Computed properties of MgMnMo2O8 (P2)

MgMnMo2O8 was built from MgMoO4 (P2/c) by making a 1 + 1 superlattice of Mg and Mn (001) planes.

VASP relaxed the cell in r2SCAN, with PBE PAW potentials (O, Mg, Mn_pv, Mo_sv), a 520 eV cutoff, Gaussian smearing of 0.02 eV. That geometry also served for the hybrid HSE06 (VASP).

Computing times, on virtual CPUs of a shared Intel Xeon server
Method | k-points | One run
r2SCAN (VASP) | 5×5×5 | not given
r2SCAN (GPAW) | 5×5×5 | 9.9 min on 8 CPUs
SCAN (VASP) | 5×5×5 | not given
SCAN+rVV10 (VASP) | 5×5×5 | not given
r2SCAN0 (VASP) | 3×3×3 | not given
HSE06 (VASP) | 3×3×3 | not given
PBEsol+DMFT (w2dynamics) | 8×8×6 | not given
One run is the wall time to compute the 12-atom cell from scratch, at fixed geometry with those k-points, plus any analysis of its bands, orbitals and charges, which differs between methods. DMFT's k-points and times are for primitive cells, which can have fewer atoms, and one run covers its bands and all the iterations of its loop.

The formation energy's elemental references include antiferromagnetic fcc Mn. The spins were started parallel, and another order may lie lower.

{"space_group": "P2 (No. 3)", "abc_angstrom": [4.714, 5.71, 4.921], "angles": [90, 90.25, 90], "sites": [["O", "2e", 0.2435, 0.1206, 0.3518], ["O", "2e", 0.7563, 0.8767, 0.1544], ["O", "2e", 0.7158, 0.3938, 0.1898], ["O", "2e", 0.283, 0.6072, 0.3086], ["Mn", "1a", 0, 0.1777, 0], ["Mg", "1b", 0, 0.8232, 0.5], ["Mo", "1c", 0.5, 0.6881, 0], ["Mo", "1d", 0.5, 0.3144, 0.5]]}

Band gap (eV): r2SCAN gives 0.88, HSE06 gives 1.98
Formation energy (eV/atom): r2SCAN gives −2.374
Spin moment per atom (μB): r2SCAN gives 0.42, HSE06 gives 0.42
Volume per atom (Å³): r2SCAN gives 11.04

In r2SCAN the valence edge is mainly Mn d and O p; the conduction edge is mainly Mo d. In GPAW, r2SCAN gives a band gap of 0.74 eV. r2SCAN0 typically makes a semiconductor's gap 0.7 eV too wide. The hybrid r2SCAN0 in the program VASP disagrees on the band gap, giving 2.95 eV. PBEsol in the program VASP disagrees on the band gap, giving 0.36 eV. Dynamical mean-field theory (PBEsol+DMFT in w2dynamics; U = 6.8 eV and J = 0.76 eV on Mn d; U = 3.7 eV and J = 0.53 eV on Mo d; a static U of 8 eV on O p) describes the paramagnet at 600 K. Such results depend on U and J, and a gap is typically 0.6 eV off. The paramagnet is an insulator, whose states are 57% Mn and Mo d just below the gap and 32% just above. It has a gap of about 1.9 eV and unscreened d moments of up to 4.7 μB.

At 0 K, the machine-learned potential SevenNet-0 finds no imaginary vibration in a supercell of 48 atoms.